Crystal record: SrSn3Te3Se (Amm2)

SrSn3Te3Se was derived from PbSn3Te4 (Cmmm) by replacing 25% of the Te by Se in an ordered pattern, then replacing Pb by Sr.

How was it computed?
Our DFT code relaxed the cell in r2SCAN, with our DFT code's soft PAW datasets, plane waves to 500 eV, Gaussian smearing of 0.1 eV. A copy was also relaxed with the hybrid HSE06 (our DFT code) and PBEsol (our DFT code).

Computing times, on virtual CPUs of a shared AMD EPYC server
Method | k-points | One run
r2SCAN (our DFT code) | 5×5×8 | 2.6 min on 1 CPU
PBEsol (our DFT code) | 5×5×8 | 88 s on 1 CPU
LAK (VASP) | 5×5×8 | not given
MS-PBEl (VASP) | 5×5×8 | not given
HSE06 (our DFT code) | 5×5×8 | 2.3 min on 8 CPUs
HISS (our DFT code) | 5×5×8 | 2.2 min on 8 CPUs
One run is the wall time to compute the 8-atom cell from scratch, at fixed geometry with those k-points, plus any analysis of its bands, orbitals and charges, which differs between methods.

A machine-learned potential finds that this structure, once disturbed, distorts and gains at least 7 meV per atom. Spin-orbit coupling is left out of the properties listed below, though the crystal holds Te.

What does the calculation predict?
Band gap (eV): r2SCAN gives 0.32, HSE06 gives 0.47, PBEsol gives 0.06
Formation energy (eV/atom): r2SCAN gives −0.719, HSE06 gives −0.700, PBEsol gives −0.668
Volume per atom (Å³): r2SCAN gives 32.65, HSE06 gives 32.48, PBEsol gives 31.27
Harmonic-mean electron mass (m_e): r2SCAN gives 0.104, HSE06 gives 0.111

In r2SCAN the valence edge is mainly Te p and Sn s; the conduction edge is mainly Sn p.

What is known of its stability?
At 0 K, r2SCAN finds it unstable, with imaginary vibration at the zone centre (down to 78i cm⁻¹).

Where are the atoms?
The crystal is orthorhombic (Amm2). Its primitive cell in JSON:
{"lattice_angstrom": [[4.5285, -6.4108, 0.0], [4.5285, 6.4108, 0.0], [0.0, 0.0, 4.4983]], "species": ["Sn", "Sn", "Sn", "Se", "Te", "Te", "Te", "Sr"], "fractional": [[0.4941, 0.4941, 0.0], [0.9931, 0.485, 0.5], [0.485, 0.9931, 0.5], [0.2543, 0.2543, 0.5], [0.7431, 0.7431, 0.5], [0.7515, 0.2593, 0.0], [0.2593, 0.7515, 0.0], [0.0197, 0.0197, 0.0]]}